Sr2IrPt3Tl4 (P-4m2)

Sr2IrPt3Tl4 was modelled from Sr2IrPt3Al4 (P-4m2) by replacing Al by Tl.

The geometry is from r2SCAN (our DFT code, 500 eV cutoff) under symmetry constraints. Values from the hybrid HSE06 (our DFT code), PBEsol (our DFT code) and the machine-learned potential PET-OMAD-S follow a separate relaxation.

Computing times, on virtual CPUs of a shared AMD EPYC server
Method | k-points | One run
r2SCAN (our DFT code) | 8×8×3 | 1.7 min on 1 CPU
PBEsol (our DFT code) | 8×8×3 | 75 s on 1 CPU
r2SCAN+SOC (our DFT code) | 8×8×3 | 2.2 min on 2 CPUs
HSE06 (our DFT code) | 8×8×3 | 90 s on 8 CPUs
PET-OMAD-S | n/a | under 1 s on 1 CPU
One run is the wall time to compute the 10-atom cell from scratch, at fixed geometry with those k-points, plus any analysis of its bands, orbitals and charges, which differs between methods.

A machine-learned potential finds that this structure, once disturbed, distorts and gains at least 46 meV per atom. HSE06 tends to make a metal's bands too wide and its moments too large, so a GGA is often nearer to measurement. The density of states is a broadened average over interpolated bands, and can be 20% or more from the value at the Fermi level itself.

Method | Formation energy (eV/atom) | Volume per atom (Å³) | Density of states at E_F (states/eV per atom) | Highest phonon at Γ (cm⁻¹)
r2SCAN | −0.344 | 23.96 | 0.42 | n/a
HSE06 | −0.360 | 23.97 | 0.37 | 158
PBEsol | −0.250 | 23.32 | 0.45 | n/a
PET-OMAD-S | −0.242 | 23.28 | n/a | 167

It has no band gap in r2SCAN. It has none in HSE06 either. GAM in the program VASP has no result, as its relaxation didn't settle in 14 steps.

At 0 K, r2SCAN finds a vibration that is very soft or unstable.

data_Sr2IrPt3Tl4
_symmetry_space_group_name_H-M 'P-4m2'
_symmetry_Int_Tables_number 115
_cell_length_a 4.507
_cell_length_b 4.507
_cell_length_c 11.795
_cell_angle_alpha 90
_cell_angle_beta 90
_cell_angle_gamma 90
loop_
_atom_site_label
_atom_site_fract_x
_atom_site_fract_y
_atom_site_fract_z
Tl1 0.5 0.5 0.5
Tl2 0 0 0.5
Tl3 0.5 0 0.1293
Sr1 0 0.5 0.2366
Ir1 0 0 0
Pt1 0.5 0.5 0
Pt2 0.5 0 0.3574